Relaxed structures: Na2FeO4

The amount of Mg in Na2FeO4 was varied, by putting it in place of one Na atom (6-fold site) in cells of 42 and 14 atoms. In each cell the atoms and the lattice relaxed.

Mg substituting for Na (6-fold site) in Na2FeO4 (Cmcm), 8.33% Mg, spin-polarized, relaxed in PBE:
{"group": "P-1", "cell": {"a": 8.98, "b": 9.014, "c": 9.23, "alpha": 65.44, "beta": 65.36, "gamma": 61.64}, "sites": [["Fe", "2i", 0.0812, 0.7594, 0.9166], ["Fe", "2i", 0.2753, 0.5653, 0.4016], ["Fe", "2i", 0.396, 0.1206, 0.2446], ["Mg", "1e", 0.5, 0.5, 0], ["Na", "1b", 0, 0, 0.5], ["Na", "2i", 0.0594, 0.446, 0.2406], ["Na", "2i", 0.1765, 0.1714, 0.6559], ["Na", "2i", 0.2535, 0.9094, 0.0895], ["Na", "2i", 0.3458, 0.3233, 0.8345], ["Na", "2i", 0.3901, 0.7596, 0.592], ["O", "2i", 0.0563, 0.9437, 0.7624], ["O", "2i", 0.0997, 0.6033, 0.3571], ["O", "2i", 0.1027, 0.2159, 0.9275], ["O", "2i", 0.1215, 0.5997, 0.8465], ["O", "2i", 0.2059, 0.1493, 0.3922], ["O", "2i", 0.2492, 0.7413, 0.4384], ["O", "2i", 0.2529, 0.7083, 0.9808], ["O", "2i", 0.3092, 0.3896, 0.5628], ["O", "2i", 0.3793, 0.3108, 0.0916], ["O", "2i", 0.4399, 0.9646, 0.1681], ["O", "2i", 0.4435, 0.9334, 0.6801], ["O", "2i", 0.4532, 0.5268, 0.2365]]}

Mg substituting for Na (6-fold site) in Na2FeO4 (Cmcm), 25% Mg, spin-polarized, relaxed in PBE:
{"group": "C2/m", "cell": {"a": 9.023, "b": 5.632, "c": 7.113, "beta": 90.17}, "sites": [["Fe", "4i", 0.1498, 0, 0.7391], ["Mg", "2d", 0, 0.5, 0.5], ["Na", "2b", 0, 0.5, 0], ["Na", "4i", 0.1854, 0, 0.2624], ["O", "4i", 0.2224, 0.5, 0.4309], ["O", "4i", 0.2365, 0, 0.9419], ["O", "8j", 0.0428, 0.2459, 0.7173]]}
